Relaxed structures: Gd2O3

In Gd2O3, every Gd atom was replaced by Sc, Ga, Y or La. Each began in the structure of Gd2O3, and the atoms and the lattice relaxed within its symmetry.

Y2O3 (P-3m1), held on the lattice of Gd2O3, relaxed in PBEsol (VASP):
{"group": "P-3m1", "cell": {"a": 3.705, "c": 5.835}, "sites": [["O", "1a", 0, 0, 0], ["O", "2d", "1/3", "2/3", 0.647], ["Y", "2d", "1/3", "2/3", 0.2513]]}
